Ca8P2SbAsI4 (P-1)

This crystal was modelled from Ca4PAsI2 (C2/m; itself made from Ca2AsI by substitution) by replacing 50% of the As by Sb in an ordered pattern.

PBE: plane-wave DFT (VASP), gave the structure
HSE06@PBE: hybrid DFT (GPAW), at the PBE geometry
PET-OMat-S: machine-learned potential, relaxed for itself

Computing times, on virtual CPUs of a shared server
Method | k-points | One run
PBE (VASP) | 4×4×4 | not given
LAK (VASP) | 4×4×4 | not given
HSE06@PBE (GPAW) | 2×2×2 | 4.9 min on 4 CPUs
PET-OMat-S | n/a | under 1 s on 1 CPU
One run is the wall time to compute the 16-atom cell from scratch, at fixed geometry with those k-points, plus any analysis of its bands, orbitals and charges, which differs between methods.

Spin-orbit coupling is left out of the properties listed below, though the crystal holds I. The formation energy's elemental references include the I2 molecule and orthorhombic P.

Method | Band gap (eV) | Formation energy (eV/atom) | Volume per atom (Å³) | Bulk modulus (GPa)
PBE | 1.26 | −1.415 | 31.77 | n/a
HSE06@PBE | 2.06 | n/a | n/a | n/a
PET-OMat-S | n/a | −1.414 | 31.74 | 29

In PBE the gap is nearly direct in this ordered cell; the valence edge is mainly Sb p, As p and Ca d; the conduction edge is mainly Ca d.

At 0 K, PET-OMat-S finds no imaginary vibration at the zone centre. Its PBE energy of mixing from Ca4PAsI2 and Ca4PSbI2 in the C2/m structure is +3 meV/atom.

{"space_group": "P-1 (No. 2)", "abc_angstrom": [7.936, 8.824, 8.843], "angles": [60.09, 73.83, 73.85], "sites": [["P", "1c", 0, 0.5, 0], ["P", "1a", 0, 0, 0], ["Ca", "2i", 0.1924, 0.1443, 0.1172], ["Ca", "2i", 0.1896, 0.6368, 0.1294], ["Ca", "2i", 0.1952, 0.6187, 0.6476], ["Ca", "2i", 0.196, 0.1366, 0.6463], ["Sb", "1b", 0, 0, 0.5], ["As", "1g", 0, 0.5, 0.5], ["I", "2i", 0.4986, 0.7505, 0.2484], ["I", "2i", 0.5003, 0.2532, 0.2458]]}